Relaxed structures: Si3CGe2

The amount of Ga in strained Si3CGe2 was varied, by putting it in place of one Si atom (next to 3 C and 1 Ge) in cells of 24 and 12 atoms. In each cell the atoms and the lattice normal to the strained plane relaxed.

Si3CGe2 (P3m1), under +2.25% of biaxial strain in the (0001) plane (on the ordered crystal's own axes), relaxed in PBEsol (GPAW):
{"group": "P3m1", "cell": {"a": 3.724, "c": 9.034}, "sites": [["C", "1a", 0, 0, 0.0882], ["Ge", "1b", "1/3", "2/3", 0.7656], ["Ge", "1c", "2/3", "1/3", 0.4019], ["Si", "1a", 0, 0, 0.2988], ["Si", "1b", "1/3", "2/3", 0.0301], ["Si", "1c", "2/3", "1/3", 0.6655]]}

Si3CGe2 (P3m1), under +2.25% of biaxial strain in the (0001) plane (on the ordered crystal's own axes), relaxed in LDA (CP2K):
{"group": "P3m1", "cell": {"a": 3.724, "c": 8.871}, "sites": [["C", "1a", 0, 0, 0.0897], ["Ge", "1b", "1/3", "2/3", 0.7628], ["Ge", "1c", "2/3", "1/3", 0.4007], ["Si", "1a", 0, 0, 0.3018], ["Si", "1b", "1/3", "2/3", 0.0285], ["Si", "1c", "2/3", "1/3", 0.6664]]}

Ga substituting for Si (next to 3 C and 1 Ge) in Si3CGe2 (P3m1), under +2.25% of biaxial strain in the (0001) plane (on the ordered crystal's own axes), 8.33% Ga, relaxed in PBEsol (GPAW):
{"group": "P3m1", "cell": {"a": 7.449, "c": 9.103}, "sites": [["C", "1b", "1/3", "2/3", 0.089], ["C", "3d", 0.3605, 0.1803, 0.0897], ["Ga", "1a", 0, 0, 0.0296], ["Ge", "1a", 0, 0, 0.7626], ["Ge", "1c", "2/3", "1/3", 0.4129], ["Ge", "3d", 0.002, 0.501, 0.7675], ["Ge", "3d", 0.1667, 0.3333, 0.3997], ["Si", "1b", "1/3", "2/3", 0.295], ["Si", "1c", "2/3", "1/3", 0.6705], ["Si", "3d", 0.1664, 0.3328, 0.6622], ["Si", "3d", 0.3402, 0.1701, 0.2962], ["Si", "3d", 0.5091, 0.0181, 0.0314]]}

Ga substituting for Si (next to 3 C and 1 Ge) in Si3CGe2 (P3m1), under +2.25% of biaxial strain in the (0001) plane (on the ordered crystal's own axes), 8.33% Ga, relaxed in LDA (CP2K):
{"group": "P3m1", "cell": {"a": 7.449, "c": 8.938}, "sites": [["C", "1b", "1/3", "2/3", 0.0907], ["C", "3d", 0.363, 0.1815, 0.0904], ["Ga", "1a", 0, 0, 0.0283], ["Ge", "1a", 0, 0, 0.7604], ["Ge", "1c", "2/3", "1/3", 0.4118], ["Ge", "3d", 0.0013, 0.5006, 0.7651], ["Ge", "3d", 0.1668, 0.3336, 0.3993], ["Si", "1b", "1/3", "2/3", 0.2974], ["Si", "1c", "2/3", "1/3", 0.6708], ["Si", "3d", 0.1663, 0.3327, 0.6638], ["Si", "3d", 0.3396, 0.1698, 0.2979], ["Si", "3d", 0.5099, 0.0198, 0.0303]]}

Ga substituting for Si (next to 3 C and 1 Ge) in Si3CGe2 (P3m1), under +2.25% of biaxial strain in the (0001) plane (on the ordered crystal's own axes), 16.7% Ga, relaxed in PBEsol (GPAW):
12
Lattice="1.8622 3.2254 0 1.8622 -3.2254 0 0 0 -18.4104" pbc="T T T"
Ge 0 0 -16.26
Si 1.862 -1.075 -15.246
Ge 1.862 -1.075 -12.865
Si 1.862 1.075 -11.895
C 1.862 1.075 -9.996
Si 0 0 -9.457
Ge 0 0 -7.066
Si 1.862 -1.075 -6.152
Ge 1.862 -1.075 -3.771
Si 1.862 1.075 -2.702
C 1.862 1.075 -0.882
Ga 0 0 -0.362

Ga substituting for Si (next to 3 C and 1 Ge) in Si3CGe2 (P3m1), under +2.25% of biaxial strain in the (0001) plane (on the ordered crystal's own axes), 16.7% Ga, relaxed in LDA (CP2K):
12
Lattice="1.8622 3.2254 0 1.8622 -3.2254 0 0 0 -18.0069" pbc="T T T"
Ge 0 0 -15.876
Si 1.862 -1.075 -14.945
Ge 1.862 -1.075 -12.589
Si 1.862 1.075 -11.676
C 1.862 1.075 -9.795
Si 0 0 -9.249
Ge 0 0 -6.89
Si 1.862 -1.075 -6.022
Ge 1.862 -1.075 -3.669
Si 1.862 1.075 -2.649
C 1.862 1.075 -0.847
Ga 0 0 -0.331
